Computed properties of Li2MgSnGe2 (R3m)

The starting structure is that of LiAlGe (F-43m), with Al replaced by equal parts of Mg and Sn in one ordered arrangement.

How was it computed?
Structure relaxed by PBE in the program GPAW. Relaxed separately: the machine-learned potential PET-MAD-S 1.6.

Computing times, on virtual CPUs of a shared server
Method | k-points | One run
PBE (GPAW) | 10×10×10 | 5.4 min on 6 CPUs
PET-MAD-S 1.6 | n/a | under 1 s on 1 CPU
One run is the wall time to compute the 6-atom cell from scratch, at fixed geometry with those k-points, plus any analysis of its bands, orbitals and charges, which differs between methods.

The density of states is a broadened average over interpolated bands, and can be 20% or more from the value at the Fermi level itself.

Where are the atoms?
The crystal is trigonal (R3m). Its primitive cell in JSON:
{"lattice_angstrom": [[4.5045, 0.0, 0.0], [-2.2522, -3.901, 0.0], [0.0, 2.6007, -7.3604]], "species": ["Li", "Li", "Mg", "Ge", "Ge", "Sn"], "fractional": [[0.7454, 0.4908, 0.2363], [0.2556, 0.5111, 0.7667], [0.994, 0.988, 0.982], [0.1216, 0.2433, 0.3649], [0.6274, 0.2547, 0.8821], [0.506, 0.012, 0.518]]}

What is known of its stability?
At 0 K, PET-MAD-S 1.6 finds no imaginary vibration in a supercell of 24 atoms.

What does the calculation predict?
Method | Formation energy (eV/atom) | Volume per atom (Å³) | Bulk modulus (GPa) | Density of states at E_F (states/eV per atom)
PBE | −0.230 | 21.56 | n/a | 0.16
PET-MAD-S 1.6 | −0.273 | 21.10 | 43 | n/a

It has no band gap in PBE.